Relaxed structures: W3MoCrN5

In W3MoCrN5, one W atom in 12 (site 2 of 3) was replaced by Zr or Ta. All runs used one cell of 40 atoms, in which the atoms and the lattice relaxed.

W3MoCrN5 (P3m1), relaxed in r2SCAN:
{"group": "P3m1", "cell": {"a": 2.834, "c": 14.053}, "sites": [["Cr", "1a", 0, 0, 0.8981], ["Mo", "1a", 0, 0, 0.7093], ["N", "1c", "2/3", "1/3", 0.1925], ["N", "1c", "2/3", "1/3", 0.4009], ["N", "1c", "2/3", "1/3", 0.6041], ["N", "1c", "2/3", "1/3", 0.8092], ["N", "1c", "2/3", "1/3", 0.9937], ["W", "1a", 0, 0, 0.0908], ["W", "1a", 0, 0, 0.2974], ["W", "1a", 0, 0, 0.504]]}

W3MoCrN5 (P3m1), relaxed in r2SCAN+SOC:
{"group": "P3m1", "cell": {"a": 2.834, "c": 14.052}, "sites": [["Cr", "1a", 0, 0, 0.1019], ["Mo", "1a", 0, 0, 0.2907], ["N", "1b", "1/3", "2/3", 0.0063], ["N", "1b", "1/3", "2/3", 0.1908], ["N", "1b", "1/3", "2/3", 0.396], ["N", "1b", "1/3", "2/3", 0.5988], ["N", "1b", "1/3", "2/3", 0.8077], ["W", "1a", 0, 0, 0.496], ["W", "1a", 0, 0, 0.7026], ["W", "1a", 0, 0, 0.9092]]}

W3MoCrN5 (P3m1), relaxed in HSE06 (doubtful: the cell's symmetry or starting geometry may have kept it from a lower structure):
{"group": "P3m1", "cell": {"a": 2.82, "c": 13.938}, "sites": [["Cr", "1a", 0, 0, 0.1024], ["Mo", "1a", 0, 0, 0.2898], ["N", "1c", "2/3", "1/3", 0.0078], ["N", "1c", "2/3", "1/3", 0.1903], ["N", "1c", "2/3", "1/3", 0.3941], ["N", "1c", "2/3", "1/3", 0.5987], ["N", "1c", "2/3", "1/3", 0.8088], ["W", "1a", 0, 0, 0.4954], ["W", "1a", 0, 0, 0.7027], ["W", "1a", 0, 0, 0.9101]]}

W3MoCrN5 (P3m1), relaxed in HSEsol (doubtful: the cell's symmetry or starting geometry may have kept it from a lower structure):
{"group": "P3m1", "cell": {"a": 2.803, "c": 13.87}, "sites": [["Cr", "1a", 0, 0, 0.102], ["Mo", "1a", 0, 0, 0.29], ["N", "1c", "2/3", "1/3", 0.0083], ["N", "1c", "2/3", "1/3", 0.19], ["N", "1c", "2/3", "1/3", 0.3938], ["N", "1c", "2/3", "1/3", 0.5988], ["N", "1c", "2/3", "1/3", 0.8087], ["W", "1a", 0, 0, 0.4955], ["W", "1a", 0, 0, 0.7028], ["W", "1a", 0, 0, 0.9101]]}

Zr substituting for W (site 2 of 3) in W3MoCrN5 (P3m1), 1 in 12, relaxed in r2SCAN:
{"group": "P3m1", "cell": {"a": 5.699, "c": 14.033}, "sites": [["Cr", "1c", "2/3", "1/3", 0.1019], ["Cr", "3d", 0.1665, 0.3329, 0.1023], ["Mo", "1c", "2/3", "1/3", 0.291], ["Mo", "3d", 0.1662, 0.3324, 0.2905], ["N", "1a", 0, 0, 0.0043], ["N", "1a", 0, 0, 0.1904], ["N", "1a", 0, 0, 0.3981], ["N", "1a", 0, 0, 0.6007], ["N", "1a", 0, 0, 0.8067], ["N", "3d", 0.0003, 0.5001, 0.1911], ["N", "3d", 0.0006, 0.5003, 0.0061], ["N", "3d", 0.0009, 0.5005, 0.3964], ["N", "3d", 0.0056, 0.5028, 0.8097], ["N", "3d", 0.0058, 0.5029, 0.596], ["W", "1c", "2/3", "1/3", 0.4955], ["W", "1c", "2/3", "1/3", 0.9095], ["W", "3d", 0.1659, 0.3318, 0.4957], ["W", "3d", 0.1664, 0.3328, 0.7026], ["W", "3d", 0.1666, 0.3333, 0.9095], ["Zr", "1c", "2/3", "1/3", 0.7024]]}

Zr substituting for W (site 2 of 3) in W3MoCrN5 (P3m1), 1 in 12, relaxed in PBEsol:
{"group": "P3m1", "cell": {"a": 5.672, "c": 13.959}, "sites": [["Cr", "1c", "2/3", "1/3", 0.1017], ["Cr", "3d", 0.1667, 0.3334, 0.102], ["Mo", "1c", "2/3", "1/3", 0.2911], ["Mo", "3d", 0.1664, 0.3328, 0.2908], ["N", "1a", 0, 0, 0.0054], ["N", "1a", 0, 0, 0.191], ["N", "1a", 0, 0, 0.3972], ["N", "1a", 0, 0, 0.6005], ["N", "1a", 0, 0, 0.8066], ["N", "3d", 0, 0.5, 0.1913], ["N", "3d", 0.0005, 0.5003, 0.0068], ["N", "3d", 0.0006, 0.5003, 0.3956], ["N", "3d", 0.0056, 0.5028, 0.8094], ["N", "3d", 0.0058, 0.5029, 0.5961], ["W", "1c", "2/3", "1/3", 0.4955], ["W", "1c", "2/3", "1/3", 0.9094], ["W", "3d", 0.1661, 0.3321, 0.4955], ["W", "3d", 0.1666, 0.3332, 0.9095], ["W", "3d", 0.1668, 0.3336, 0.7025], ["Zr", "1c", "2/3", "1/3", 0.7024]]}

Zr substituting for W (site 2 of 3) in W3MoCrN5 (P3m1), 1 in 12, relaxed in r2SCAN+SOC:
{"group": "P3m1", "cell": {"a": 5.699, "c": 14.035}, "sites": [["Cr", "1c", "2/3", "1/3", 0.102], ["Cr", "3d", 0.1665, 0.333, 0.1023], ["Mo", "1c", "2/3", "1/3", 0.2909], ["Mo", "3d", 0.1662, 0.3323, 0.2905], ["N", "1a", 0, 0, 0.0045], ["N", "1a", 0, 0, 0.1904], ["N", "1a", 0, 0, 0.398], ["N", "1a", 0, 0, 0.6006], ["N", "1a", 0, 0, 0.8068], ["N", "3d", 0.0003, 0.5002, 0.1911], ["N", "3d", 0.0008, 0.5004, 0.0062], ["N", "3d", 0.001, 0.5005, 0.3963], ["N", "3d", 0.0055, 0.5028, 0.8097], ["N", "3d", 0.0057, 0.5029, 0.5959], ["W", "1c", "2/3", "1/3", 0.4955], ["W", "1c", "2/3", "1/3", 0.9095], ["W", "3d", 0.1659, 0.3318, 0.4957], ["W", "3d", 0.1664, 0.3328, 0.7027], ["W", "3d", 0.1666, 0.3332, 0.9095], ["Zr", "1c", "2/3", "1/3", 0.7025]]}

Zr substituting for W (site 2 of 3) in W3MoCrN5 (P3m1), 1 in 12, relaxed in HSE06 (doubtful: the cells may differ in a second way, such as a distortion that only some of them made, so their differences needn't come from the stated change):
{"group": "P3m1", "cell": {"a": 5.695, "c": 13.898}, "sites": [["Cr", "1c", "2/3", "1/3", 0.1068], ["Cr", "3d", 0.1566, 0.3132, 0.103], ["Mo", "1c", "2/3", "1/3", 0.289], ["Mo", "3d", 0.1662, 0.3324, 0.2904], ["N", "1a", 0, 0, 0.0057], ["N", "1a", 0, 0, 0.1907], ["N", "1a", 0, 0, 0.3948], ["N", "1a", 0, 0, 0.6025], ["N", "1a", 0, 0, 0.8074], ["N", "3d", 0.0012, 0.5006, 0.3956], ["N", "3d", 0.0024, 0.5012, 0.0044], ["N", "3d", 0.0054, 0.5027, 0.8093], ["N", "3d", 0.0055, 0.5028, 0.1928], ["N", "3d", 0.007, 0.5035, 0.596], ["W", "1c", "2/3", "1/3", 0.4952], ["W", "1c", "2/3", "1/3", 0.9103], ["W", "3d", 0.1639, 0.3278, 0.495], ["W", "3d", 0.1651, 0.3303, 0.7025], ["W", "3d", 0.1667, 0.3334, 0.9095], ["Zr", "1c", "2/3", "1/3", 0.7021]]}

Zr substituting for W (site 2 of 3) in W3MoCrN5 (P3m1), 1 in 12, relaxed in HSEsol (doubtful: the cells may differ in a second way, such as a distortion that only some of them made, so their differences needn't come from the stated change):
{"group": "P3m1", "cell": {"a": 5.648, "c": 13.836}, "sites": [["Cr", "1c", "2/3", "1/3", 0.1012], ["Cr", "3d", 0.1569, 0.3138, 0.1031], ["Mo", "1c", "2/3", "1/3", 0.2899], ["Mo", "3d", 0.1657, 0.3314, 0.2902], ["N", "1a", 0, 0, 0.0063], ["N", "1a", 0, 0, 0.1909], ["N", "1a", 0, 0, 0.3961], ["N", "1a", 0, 0, 0.602], ["N", "1a", 0, 0, 0.8075], ["N", "3d", 0.0024, 0.5012, 0.3948], ["N", "3d", 0.0032, 0.5016, 0.0066], ["N", "3d", 0.0042, 0.5021, 0.1913], ["N", "3d", 0.0054, 0.5027, 0.8098], ["N", "3d", 0.0064, 0.5032, 0.5959], ["W", "1c", "2/3", "1/3", 0.4948], ["W", "1c", "2/3", "1/3", 0.9101], ["W", "3d", 0.1648, 0.3296, 0.4951], ["W", "3d", 0.1654, 0.3308, 0.7028], ["W", "3d", 0.1662, 0.3324, 0.9101], ["Zr", "1c", "2/3", "1/3", 0.7023]]}

Ta substituting for W (site 2 of 3) in W3MoCrN5 (P3m1), 1 in 12, relaxed in r2SCAN:
{"group": "P3m1", "cell": {"a": 5.681, "c": 14.036}, "sites": [["Cr", "1c", "2/3", "1/3", 0.1017], ["Cr", "3d", 0.1665, 0.333, 0.1021], ["Mo", "1c", "2/3", "1/3", 0.2909], ["Mo", "3d", 0.1663, 0.3327, 0.2906], ["N", "1a", 0, 0, 0.0051], ["N", "1a", 0, 0, 0.1905], ["N", "1a", 0, 0, 0.3971], ["N", "1a", 0, 0, 0.5997], ["N", "1a", 0, 0, 0.8075], ["N", "3d", 0.0005, 0.5003, 0.807], ["N", "3d", 0.0006, 0.5003, 0.0058], ["N", "3d", 0.0008, 0.5004, 0.3964], ["N", "3d", 0.0008, 0.5004, 0.5993], ["N", "3d", 0.5, 0, 0.1908], ["Ta", "1c", "2/3", "1/3", 0.7025], ["W", "1c", "2/3", "1/3", 0.4958], ["W", "1c", "2/3", "1/3", 0.9092], ["W", "3d", 0.1658, 0.3316, 0.4962], ["W", "3d", 0.1664, 0.3328, 0.909], ["W", "3d", 0.1669, 0.3338, 0.7027]]}

Ta substituting for W (site 2 of 3) in W3MoCrN5 (P3m1), 1 in 12, relaxed in PBEsol:
{"group": "P3m1", "cell": {"a": 5.655, "c": 13.961}, "sites": [["Cr", "1c", "2/3", "1/3", 0.1015], ["Cr", "3d", 0.1667, 0.3333, 0.1017], ["Mo", "1c", "2/3", "1/3", 0.2911], ["Mo", "3d", 0.1664, 0.3329, 0.2909], ["N", "1a", 0, 0, 0.006], ["N", "1a", 0, 0, 0.191], ["N", "1a", 0, 0, 0.3963], ["N", "1a", 0, 0, 0.5996], ["N", "1a", 0, 0, 0.8073], ["N", "3d", 0.0006, 0.5003, 0.0067], ["N", "3d", 0.0007, 0.5003, 0.3956], ["N", "3d", 0.0007, 0.5004, 0.807], ["N", "3d", 0.0009, 0.5005, 0.5991], ["N", "3d", 0.5001, 0.0001, 0.1912], ["Ta", "1c", "2/3", "1/3", 0.7025], ["W", "1c", "2/3", "1/3", 0.4957], ["W", "1c", "2/3", "1/3", 0.9093], ["W", "3d", 0.166, 0.332, 0.496], ["W", "3d", 0.1664, 0.3328, 0.909], ["W", "3d", 0.167, 0.334, 0.7026]]}

Ta substituting for W (site 2 of 3) in W3MoCrN5 (P3m1), 1 in 12, relaxed in r2SCAN+SOC:
{"group": "P3m1", "cell": {"a": 5.682, "c": 14.035}, "sites": [["Cr", "1c", "2/3", "1/3", 0.1019], ["Cr", "3d", 0.1665, 0.333, 0.102], ["Mo", "1c", "2/3", "1/3", 0.2909], ["Mo", "3d", 0.1663, 0.3326, 0.2906], ["N", "1a", 0, 0, 0.0053], ["N", "1a", 0, 0, 0.1905], ["N", "1a", 0, 0, 0.397], ["N", "1a", 0, 0, 0.5995], ["N", "1a", 0, 0, 0.8075], ["N", "3d", 0, 0.5, 0.1909], ["N", "3d", 0.0005, 0.5003, 0.807], ["N", "3d", 0.0007, 0.5004, 0.0059], ["N", "3d", 0.0007, 0.5004, 0.5992], ["N", "3d", 0.0008, 0.5004, 0.3964], ["Ta", "1c", "2/3", "1/3", 0.7025], ["W", "1c", "2/3", "1/3", 0.4959], ["W", "1c", "2/3", "1/3", 0.9092], ["W", "3d", 0.1659, 0.3317, 0.4962], ["W", "3d", 0.1664, 0.3328, 0.909], ["W", "3d", 0.1668, 0.3336, 0.7027]]}

Ta substituting for W (site 2 of 3) in W3MoCrN5 (P3m1), 1 in 12, relaxed in HSEsol (doubtful: the cells may differ in a second way, such as a distortion that only some of them made, so their differences needn't come from the stated change):
{"group": "P3m1", "cell": {"a": 5.628, "c": 13.849}, "sites": [["Cr", "1c", "2/3", "1/3", 0.1008], ["Cr", "3d", 0.157, 0.3141, 0.1029], ["Mo", "1c", "2/3", "1/3", 0.2897], ["Mo", "3d", 0.1659, 0.3318, 0.2904], ["N", "1a", 0, 0, 0.0072], ["N", "1a", 0, 0, 0.1907], ["N", "1a", 0, 0, 0.3953], ["N", "1a", 0, 0, 0.6003], ["N", "1a", 0, 0, 0.8086], ["N", "3d", 0.0009, 0.5005, 0.8075], ["N", "3d", 0.0017, 0.5008, 0.5991], ["N", "3d", 0.002, 0.501, 0.3946], ["N", "3d", 0.0029, 0.5014, 0.0064], ["N", "3d", 0.0037, 0.5018, 0.1909], ["Ta", "1c", "2/3", "1/3", 0.7024], ["W", "1c", "2/3", "1/3", 0.4951], ["W", "1c", "2/3", "1/3", 0.9098], ["W", "3d", 0.1648, 0.3296, 0.4955], ["W", "3d", 0.1653, 0.3305, 0.703], ["W", "3d", 0.1659, 0.3318, 0.9097]]}
